Relaxed structures: CsCdBr3

In CsCdBr3, every Cd atom was replaced by Ca or Ge. Each began in the structure of CsCdBr3, and the atoms and the lattice relaxed within its symmetry.

CsCdBr3 (Pm-3m), relaxed in PBEsol (VASP):
{"group": "Pm-3m", "cell": {"a": 5.488}, "sites": [["Br", "3c", 0, 0.5, 0.5], ["Cd", "1b", 0.5, 0.5, 0.5], ["Cs", "1a", 0, 0, 0]]}

CsCdBr3 (Pm-3m), relaxed in SCAN (VASP):
{"group": "Pm-3m", "cell": {"a": 5.529}, "sites": [["Br", "3c", 0, 0.5, 0.5], ["Cd", "1b", 0.5, 0.5, 0.5], ["Cs", "1a", 0, 0, 0]]}

CsCaBr3 (Pm-3m), relaxed in SCAN (VASP):
{"group": "Pm-3m", "cell": {"a": 5.692}, "sites": [["Br", "3c", 0, 0.5, 0.5], ["Ca", "1b", 0.5, 0.5, 0.5], ["Cs", "1a", 0, 0, 0]]}

CsGeBr3 (Pm-3m), unstable to distortion according to a learned potential, relaxed in SCAN (VASP):
{"group": "Pm-3m", "cell": {"a": 5.516}, "sites": [["Br", "3c", 0, 0.5, 0.5], ["Cs", "1a", 0, 0, 0], ["Ge", "1b", 0.5, 0.5, 0.5]]}

CsGeBr3 (Pm-3m), unstable to distortion according to a learned potential, relaxed in PBE (CP2K):
{"group": "Pm-3m", "cell": {"a": 5.608}, "sites": [["Br", "3c", 0, 0.5, 0.5], ["Cs", "1a", 0, 0, 0], ["Ge", "1b", 0.5, 0.5, 0.5]]}

CsGeBr3 (Pm-3m), held on the lattice of CsCdBr3, relaxed in PBEsol (VASP):
{"group": "Pm-3m", "cell": {"a": 5.488}, "sites": [["Br", "3c", 0, 0.5, 0.5], ["Cs", "1a", 0, 0, 0], ["Ge", "1b", 0.5, 0.5, 0.5]]}

CsGeBr3 (Pm-3m), held on the lattice of CsCdBr3, relaxed in SCAN (VASP):
{"group": "Pm-3m", "cell": {"a": 5.53}, "sites": [["Br", "3c", 0, 0.5, 0.5], ["Cs", "1a", 0, 0, 0], ["Ge", "1b", 0.5, 0.5, 0.5]]}

CsGeBr3 (Pm-3m), held on the lattice of CsCdBr3, relaxed in PBE (CP2K):
{"group": "Pm-3m", "cell": {"a": 5.626}, "sites": [["Br", "3c", 0, 0.5, 0.5], ["Cs", "1a", 0, 0, 0], ["Ge", "1b", 0.5, 0.5, 0.5]]}
